Relaxed structures: In4SnSe4

In In4SnSe4, every Se atom was replaced by S or Te. Each began in the structure of In4SnSe4, and the atoms and the lattice relaxed within its symmetry.

In4SnSe4 (Pa-3), relaxed in HSE06 (our DFT code):
{"group": "Pa-3", "cell": {"a": 12.937}, "sites": [["In", "8c", 0.2246, 0.7246, 0.7754], ["In", "24d", 0.0351, 0.0675, 0.2748], ["Se", "8c", 0.0767, 0.0767, 0.0767], ["Se", "24d", 0.0768, 0.2412, 0.8311], ["Sn", "8c", 0.0992, 0.5992, 0.9008]]}

In4SnSe4 (Pa-3), relaxed in PBEsol (our DFT code):
{"group": "Pa-3", "cell": {"a": 12.739}, "sites": [["In", "8c", 0.2254, 0.7254, 0.7746], ["In", "24d", 0.0325, 0.069, 0.2741], ["Se", "8c", 0.0734, 0.0734, 0.0734], ["Se", "24d", 0.0711, 0.2343, 0.8259], ["Sn", "8c", 0.0981, 0.5981, 0.9019]]}

In4SnSe4 (Pa-3), relaxed in r2SCAN (our DFT code):
{"group": "Pa-3", "cell": {"a": 12.914}, "sites": [["In", "8c", 0.2249, 0.7249, 0.7751], ["In", "24d", 0.0343, 0.0674, 0.2745], ["Se", "8c", 0.076, 0.076, 0.076], ["Se", "24d", 0.0752, 0.2395, 0.8297], ["Sn", "8c", 0.0991, 0.5991, 0.9009]]}

In4SnSe4 (Pa-3), relaxed in BEEF-vdW (VASP):
{"group": "Pa-3", "cell": {"a": 13.172}, "sites": [["In", "8c", 0.2257, 0.7257, 0.7743], ["In", "24d", 0.0338, 0.0678, 0.2738], ["Se", "8c", 0.0752, 0.0752, 0.0752], ["Se", "24d", 0.0742, 0.2395, 0.829], ["Sn", "8c", 0.0996, 0.5996, 0.9004]]}

In4SnSe4 (Pa-3), relaxed in r2SCAN+D3(BJ)-ATM (our DFT code):
{"group": "Pa-3", "cell": {"a": 12.817}, "sites": [["In", "8c", 0.225, 0.725, 0.775], ["In", "24d", 0.0332, 0.0677, 0.2742], ["Se", "8c", 0.0749, 0.0749, 0.0749], ["Se", "24d", 0.0731, 0.2371, 0.8277], ["Sn", "8c", 0.0987, 0.5987, 0.9013]]}

In4SnSe4 (Pa-3), relaxed in LDA (CP2K):
{"group": "Pa-3", "cell": {"a": 12.612}, "sites": [["In", "8c", 0.2255, 0.7255, 0.7745], ["In", "24d", 0.0323, 0.0681, 0.2742], ["Se", "8c", 0.0726, 0.0726, 0.0726], ["Se", "24d", 0.0698, 0.2337, 0.8251], ["Sn", "8c", 0.0986, 0.5986, 0.9014]]}

In4SnS4 (Pa-3), relaxed in HSE06 (our DFT code):
{"group": "Pa-3", "cell": {"a": 12.57}, "sites": [["In", "8c", 0.2277, 0.7277, 0.7723], ["In", "24d", 0.0297, 0.0682, 0.271], ["S", "8c", 0.0783, 0.0783, 0.0783], ["S", "24d", 0.0788, 0.2459, 0.8294], ["Sn", "8c", 0.0997, 0.5997, 0.9003]]}

In4SnS4 (Pa-3), relaxed in PBEsol (our DFT code):
{"group": "Pa-3", "cell": {"a": 12.392}, "sites": [["In", "8c", 0.2289, 0.7289, 0.7711], ["In", "24d", 0.027, 0.0686, 0.2698], ["S", "8c", 0.0745, 0.0745, 0.0745], ["S", "24d", 0.0728, 0.2402, 0.8239], ["Sn", "8c", 0.0993, 0.5993, 0.9007]]}

In4SnS4 (Pa-3), relaxed in r2SCAN (our DFT code):
{"group": "Pa-3", "cell": {"a": 12.54}, "sites": [["In", "8c", 0.2282, 0.7282, 0.7718], ["In", "24d", 0.0286, 0.0675, 0.2703], ["S", "8c", 0.077, 0.077, 0.077], ["S", "24d", 0.0764, 0.2443, 0.8273], ["Sn", "8c", 0.1, 0.6, 0.9]]}

In4SnS4 (Pa-3), relaxed in BEEF-vdW (VASP):
{"group": "Pa-3", "cell": {"a": 12.752}, "sites": [["In", "8c", 0.2293, 0.7293, 0.7707], ["In", "24d", 0.0279, 0.0678, 0.2695], ["S", "8c", 0.0764, 0.0764, 0.0764], ["S", "24d", 0.0757, 0.2447, 0.8266], ["Sn", "8c", 0.1006, 0.6006, 0.8994]]}

In4SnS4 (Pa-3), relaxed in LDA (CP2K):
{"group": "Pa-3", "cell": {"a": 12.236}, "sites": [["In", "8c", 0.2293, 0.7293, 0.7707], ["In", "24d", 0.0262, 0.0676, 0.2695], ["S", "8c", 0.073, 0.073, 0.073], ["S", "24d", 0.0704, 0.2387, 0.822], ["Sn", "8c", 0.0998, 0.5998, 0.9002]]}

In4SnTe4 (Pa-3), relaxed in PBEsol (our DFT code):
{"group": "Pa-3", "cell": {"a": 13.38}, "sites": [["In", "8c", 0.2211, 0.7211, 0.7789], ["In", "24d", 0.0406, 0.0654, 0.2811], ["Sn", "8c", 0.0987, 0.5987, 0.9013], ["Te", "8c", 0.0749, 0.0749, 0.0749], ["Te", "24d", 0.0698, 0.2311, 0.8299]]}

In4SnTe4 (Pa-3), relaxed in r2SCAN (our DFT code):
{"group": "Pa-3", "cell": {"a": 13.624}, "sites": [["In", "8c", 0.2203, 0.7203, 0.7797], ["In", "24d", 0.0425, 0.0632, 0.281], ["Sn", "8c", 0.0997, 0.5997, 0.9003], ["Te", "8c", 0.0773, 0.0773, 0.0773], ["Te", "24d", 0.075, 0.2381, 0.8343]]}

In4SnTe4 (Pa-3), relaxed in BEEF-vdW (VASP):
{"group": "Pa-3", "cell": {"a": 13.873}, "sites": [["In", "8c", 0.2214, 0.7214, 0.7786], ["In", "24d", 0.0414, 0.0641, 0.2802], ["Sn", "8c", 0.0999, 0.5999, 0.9001], ["Te", "8c", 0.0762, 0.0762, 0.0762], ["Te", "24d", 0.0732, 0.2369, 0.8328]]}

In4SnTe4 (Pa-3), relaxed in r2SCAN+D3(BJ)-ATM (our DFT code):
{"group": "Pa-3", "cell": {"a": 13.512}, "sites": [["In", "8c", 0.2205, 0.7205, 0.7795], ["In", "24d", 0.0414, 0.0639, 0.2811], ["Sn", "8c", 0.0992, 0.5992, 0.9008], ["Te", "8c", 0.0766, 0.0766, 0.0766], ["Te", "24d", 0.0729, 0.2353, 0.8324]]}

In4SnTe4 (Pa-3), relaxed in LDA (CP2K):
{"group": "Pa-3", "cell": {"a": 13.277}, "sites": [["In", "8c", 0.2207, 0.7207, 0.7793], ["In", "24d", 0.0407, 0.0646, 0.2815], ["Sn", "8c", 0.0988, 0.5988, 0.9012], ["Te", "8c", 0.0749, 0.0749, 0.0749], ["Te", "24d", 0.0697, 0.2314, 0.8299]]}

In4SnS4 (Pa-3), held on the lattice of In4SnSe4, relaxed in HSE06 (our DFT code):
{"group": "Pa-3", "cell": {"a": 12.938}, "sites": [["In", "8c", 0.2237, 0.7237, 0.7763], ["In", "24d", 0.037, 0.0725, 0.2759], ["S", "8c", 0.0873, 0.0873, 0.0873], ["S", "24d", 0.0916, 0.248, 0.3415], ["Sn", "8c", 0.0983, 0.5983, 0.9017]]}

In4SnS4 (Pa-3), held on the lattice of In4SnSe4, relaxed in PBEsol (our DFT code):
{"group": "Pa-3", "cell": {"a": 12.739}, "sites": [["In", "8c", 0.2258, 0.7258, 0.7742], ["In", "24d", 0.0333, 0.071, 0.2733], ["S", "8c", 0.0813, 0.0813, 0.0813], ["S", "24d", 0.0838, 0.2471, 0.8345], ["Sn", "8c", 0.0987, 0.5987, 0.9013]]}

In4SnS4 (Pa-3), held on the lattice of In4SnSe4, relaxed in r2SCAN (our DFT code):
{"group": "Pa-3", "cell": {"a": 12.914}, "sites": [["In", "8c", 0.2251, 0.7251, 0.7749], ["In", "24d", 0.0353, 0.0708, 0.2745], ["S", "8c", 0.0848, 0.0848, 0.0848], ["S", "24d", 0.0881, 0.249, 0.3385], ["Sn", "8c", 0.0994, 0.5994, 0.9006]]}

In4SnS4 (Pa-3), held on the lattice of In4SnSe4, relaxed in BEEF-vdW (VASP):
{"group": "Pa-3", "cell": {"a": 13.171}, "sites": [["In", "8c", 0.2256, 0.7256, 0.7744], ["In", "24d", 0.035, 0.072, 0.2739], ["S", "8c", 0.0848, 0.0848, 0.0848], ["S", "24d", 0.0883, 0.2489, 0.3386], ["Sn", "8c", 0.0994, 0.5994, 0.9006]]}

In4SnS4 (Pa-3), held on the lattice of In4SnSe4, relaxed in LDA (CP2K):
{"group": "Pa-3", "cell": {"a": 12.613}, "sites": [["In", "8c", 0.227, 0.727, 0.773], ["In", "24d", 0.0323, 0.0688, 0.2723], ["S", "8c", 0.0791, 0.0791, 0.0791], ["S", "24d", 0.0812, 0.2471, 0.8322], ["Sn", "8c", 0.1001, 0.6001, 0.8999]]}
